Relaxed structures: MoWSe4

In MoWSe4, a fraction x of the Se atoms was replaced by S. Every composition used one cell of 12 atoms with 8 of these sites, and the atoms and the lattice relaxed.

MoWSe4 (started in P-6m2), relaxed in vdW-DF2 (VASP):
{"group": "Amm2", "cell": {"a": 13.691, "b": 3.444, "c": 5.966}, "sites": [["Mo", "2b", 0.5, 0, 0.3335], ["Se", "4c", 0.1243, 0, 0.3332], ["Se", "4c", 0.3761, 0, 0.0001], ["W", "2a", 0, 0, 0.9999]]}

MoWSe4 (P-6m2), relaxed in r2SCAN+rVV10+SOC (our DFT code):
{"group": "P-6m2", "cell": {"a": 3.302, "c": 13.119}, "sites": [["Mo", "1b", 0, 0, 0.5], ["Se", "2g", 0, 0, 0.1269], ["Se", "2i", "2/3", "1/3", 0.3736], ["W", "1e", "2/3", "1/3", 0]]}

MoWSe4 (started in P-6m2), relaxed in LDA (SIESTA):
{"group": "Amm2", "cell": {"a": 12.712, "b": 3.272, "c": 5.667}, "sites": [["Mo", "2b", 0.5, 0, 0.3335], ["Se", "4c", 0.133, 0, 0.3332], ["Se", "4c", 0.3678, 0, 0.0002], ["W", "2a", 0, 0, 0.9998]]}

Mo2W2Se7S (Cm), relaxed in r2SCAN+D3(BJ) (our DFT code):
{"group": "Cm", "cell": {"a": 26.57, "b": 3.283, "c": 5.684, "beta": 102.34}, "sites": [["Mo", "2a", 0.2484, 0, 0.9186], ["Mo", "2a", 0.2484, 0.5, 0.4118], ["S", "2a", 0.1904, 0, 0.1907], ["Se", "2a", 0.0648, 0, 0.7318], ["Se", "2a", 0.0649, 0.5, 0.2308], ["Se", "2a", 0.1844, 0.5, 0.6844], ["Se", "2a", 0.312, 0.5, 0.8116], ["Se", "2a", 0.3133, 0, 0.3139], ["Se", "2a", 0.4362, 0, 0.1028], ["Se", "2a", 0.4362, 0.5, 0.6028], ["W", "2a", 0.0005, 0, 0.0006], ["W", "2a", 0.0006, 0.5, 0.5002]]}

Mo2W2Se7S (Cm), relaxed in rVV10 (our DFT code):
{"group": "Cm", "cell": {"a": 26.799, "b": 3.336, "c": 5.777, "beta": 102.44}, "sites": [["Mo", "2a", 0.2483, 0, 0.9187], ["Mo", "2a", 0.2483, 0.5, 0.4114], ["S", "2a", 0.19, 0, 0.1902], ["Se", "2a", 0.0655, 0, 0.7327], ["Se", "2a", 0.0657, 0.5, 0.2316], ["Se", "2a", 0.1836, 0.5, 0.6836], ["Se", "2a", 0.3125, 0.5, 0.8121], ["Se", "2a", 0.314, 0, 0.3146], ["Se", "2a", 0.4354, 0, 0.1021], ["Se", "2a", 0.4356, 0.5, 0.6021], ["W", "2a", 0.0005, 0, 0.0007], ["W", "2a", 0.0006, 0.5, 0.5002]]}

Mo2W2Se7S (Cm), relaxed in HSE06+D3(BJ) (our DFT code):
{"group": "Cm", "cell": {"a": 25.506, "b": 3.219, "c": 5.574, "beta": 102.61}, "sites": [["Mo", "2a", 0.2484, 0.5, 0.4121], ["Mo", "2a", 0.2485, 0, 0.9184], ["S", "2a", 0.188, 0, 0.1881], ["Se", "2a", 0.0676, 0, 0.7349], ["Se", "2a", 0.0678, 0.5, 0.2334], ["Se", "2a", 0.182, 0.5, 0.6822], ["Se", "2a", 0.3148, 0.5, 0.8143], ["Se", "2a", 0.3159, 0, 0.3166], ["Se", "2a", 0.4331, 0, 0.0998], ["Se", "2a", 0.4332, 0.5, 0.5997], ["W", "2a", 0.0003, 0, 0.0006], ["W", "2a", 0.0005, 0.5, 0.5]]}

Mo2W2Se3S5 (Cm), relaxed in r2SCAN+D3(BJ) (our DFT code):
{"group": "Cm", "cell": {"a": 25.939, "b": 3.216, "c": 5.561, "beta": 101.8}, "sites": [["Mo", "2a", 0.2493, 0.5, 0.0777], ["Mo", "2a", 0.2494, 0, 0.5774], ["S", "2a", 0.0619, 0.5, 0.8976], ["S", "2a", 0.063, 0, 0.3986], ["S", "2a", 0.1896, 0, 0.1875], ["S", "2a", 0.309, 0.5, 0.8017], ["S", "2a", 0.4411, 0.5, 0.2821], ["Se", "2a", 0.1821, 0.5, 0.6798], ["Se", "2a", 0.3166, 0, 0.3075], ["Se", "2a", 0.4345, 0, 0.7764], ["W", "2a", 0.0018, 0, 0.0093], ["W", "2a", 0.0018, 0.5, 0.5044]]}

Mo2W2Se3S5 (Cm), relaxed in rVV10 (our DFT code):
{"group": "Cm", "cell": {"a": 26.122, "b": 3.265, "c": 5.645, "beta": 101.77}, "sites": [["Mo", "2a", 0.2493, 0.5, 0.0772], ["Mo", "2a", 0.2493, 0, 0.5768], ["S", "2a", 0.0624, 0.5, 0.8981], ["S", "2a", 0.0636, 0, 0.3992], ["S", "2a", 0.1891, 0, 0.1872], ["S", "2a", 0.3093, 0.5, 0.8009], ["S", "2a", 0.4408, 0.5, 0.2829], ["Se", "2a", 0.1812, 0.5, 0.679], ["Se", "2a", 0.3175, 0, 0.3069], ["Se", "2a", 0.4337, 0, 0.7769], ["W", "2a", 0.0019, 0, 0.01], ["W", "2a", 0.0019, 0.5, 0.505]]}

Mo2W2Se3S5 (Cm), relaxed in vdW-DF2 (VASP):
{"group": "Cm", "cell": {"a": 27.073, "b": 3.342, "c": 5.778, "beta": 101.43}, "sites": [["Mo", "2a", 0.2491, 0, 0.5765], ["Mo", "2a", 0.2492, 0.5, 0.0769], ["S", "2a", 0.0603, 0.5, 0.8951], ["S", "2a", 0.0617, 0, 0.3967], ["S", "2a", 0.1912, 0, 0.1898], ["S", "2a", 0.307, 0.5, 0.7976], ["S", "2a", 0.443, 0.5, 0.2862], ["Se", "2a", 0.183, 0.5, 0.6816], ["Se", "2a", 0.3155, 0, 0.3042], ["Se", "2a", 0.4359, 0, 0.78], ["W", "2a", 0.002, 0, 0.0107], ["W", "2a", 0.002, 0.5, 0.5047]]}

Mo2W2Se3S5 (Cm), relaxed in r2SCAN+rVV10+SOC (our DFT code):
{"group": "Cm", "cell": {"a": 26.101, "b": 3.219, "c": 5.567, "beta": 101.74}, "sites": [["Mo", "2a", 0.2493, 0.5, 0.0779], ["Mo", "2a", 0.2494, 0, 0.5776], ["S", "2a", 0.0615, 0.5, 0.897], ["S", "2a", 0.0626, 0, 0.3981], ["S", "2a", 0.1899, 0, 0.188], ["S", "2a", 0.3087, 0.5, 0.8016], ["S", "2a", 0.4414, 0.5, 0.2822], ["Se", "2a", 0.1825, 0.5, 0.6803], ["Se", "2a", 0.3163, 0, 0.3075], ["Se", "2a", 0.4349, 0, 0.7765], ["W", "2a", 0.0017, 0, 0.0091], ["W", "2a", 0.0018, 0.5, 0.5041]]}

Mo2W2Se3S5 (Cm), relaxed in HSE06+D3(BJ) (our DFT code):
{"group": "Cm", "cell": {"a": 24.945, "b": 3.159, "c": 5.463, "beta": 102.07}, "sites": [["Mo", "2a", 0.2493, 0.5, 0.0784], ["Mo", "2a", 0.2496, 0, 0.5781], ["S", "2a", 0.0646, 0.5, 0.8999], ["S", "2a", 0.0654, 0, 0.4003], ["S", "2a", 0.1871, 0, 0.1859], ["S", "2a", 0.3116, 0.5, 0.8053], ["S", "2a", 0.4384, 0.5, 0.2786], ["Se", "2a", 0.1799, 0.5, 0.6778], ["Se", "2a", 0.3191, 0, 0.31], ["Se", "2a", 0.4316, 0, 0.7734], ["W", "2a", 0.0017, 0.5, 0.5042], ["W", "2a", 0.0018, 0, 0.0081]]}

Mo2W2Se3S5 (Cm), relaxed in LDA (SIESTA):
{"group": "Cm", "cell": {"a": 25.272, "b": 3.183, "c": 5.498, "beta": 101.86}, "sites": [["Mo", "2a", 0.2491, 0.5, 0.0773], ["Mo", "2a", 0.2494, 0, 0.5767], ["S", "2a", 0.064, 0.5, 0.9], ["S", "2a", 0.0652, 0, 0.4002], ["S", "2a", 0.1876, 0, 0.1857], ["S", "2a", 0.3106, 0.5, 0.8023], ["S", "2a", 0.4396, 0.5, 0.2816], ["Se", "2a", 0.1791, 0.5, 0.6771], ["Se", "2a", 0.3195, 0, 0.3088], ["Se", "2a", 0.4317, 0, 0.7752], ["W", "2a", 0.0021, 0.5, 0.5049], ["W", "2a", 0.0021, 0, 0.0103]]}

MoWSeS3 (Cm), relaxed in rVV10 (our DFT code):
{"group": "Cm", "cell": {"a": 25.938, "b": 3.249, "c": 5.621, "beta": 102.39}, "sites": [["Mo", "2a", 0.2512, 0, 0.9207], ["Mo", "2a", 0.2512, 0.5, 0.4154], ["S", "2a", 0.0624, 0, 0.7291], ["S", "2a", 0.0638, 0.5, 0.2285], ["S", "2a", 0.1894, 0, 0.1903], ["S", "2a", 0.3122, 0.5, 0.8119], ["S", "2a", 0.3133, 0, 0.3128], ["S", "2a", 0.4391, 0, 0.1062], ["Se", "2a", 0.1826, 0.5, 0.6833], ["Se", "2a", 0.4323, 0.5, 0.5996], ["W", "2a", 0.0012, 0, 0.0039], ["W", "2a", 0.0012, 0.5, 0.4981]]}

MoWSeS3 (Cm), relaxed in HSE06+D3(BJ) (our DFT code):
{"group": "Cm", "cell": {"a": 24.79, "b": 3.145, "c": 5.442, "beta": 102.6}, "sites": [["Mo", "2a", 0.2512, 0, 0.9204], ["Mo", "2a", 0.2512, 0.5, 0.4159], ["S", "2a", 0.0646, 0, 0.7316], ["S", "2a", 0.0657, 0.5, 0.2303], ["S", "2a", 0.1875, 0, 0.1883], ["S", "2a", 0.3141, 0.5, 0.8144], ["S", "2a", 0.315, 0, 0.3146], ["S", "2a", 0.4369, 0, 0.1038], ["Se", "2a", 0.1811, 0.5, 0.6817], ["Se", "2a", 0.4305, 0.5, 0.5972], ["W", "2a", 0.0011, 0, 0.0033], ["W", "2a", 0.0012, 0.5, 0.4984]]}

MoWS4 (started in P-6m2), relaxed in vdW-DF2 (VASP):
{"group": "Amm2", "cell": {"a": 12.881, "b": 3.284, "c": 5.688}, "sites": [["Mo", "2b", 0.5, 0, 0.3333], ["S", "4c", 0.1234, 0, 0.3334], ["S", "4c", 0.3771, 0, 0.9999], ["W", "2a", 0, 0, 0.0001]]}
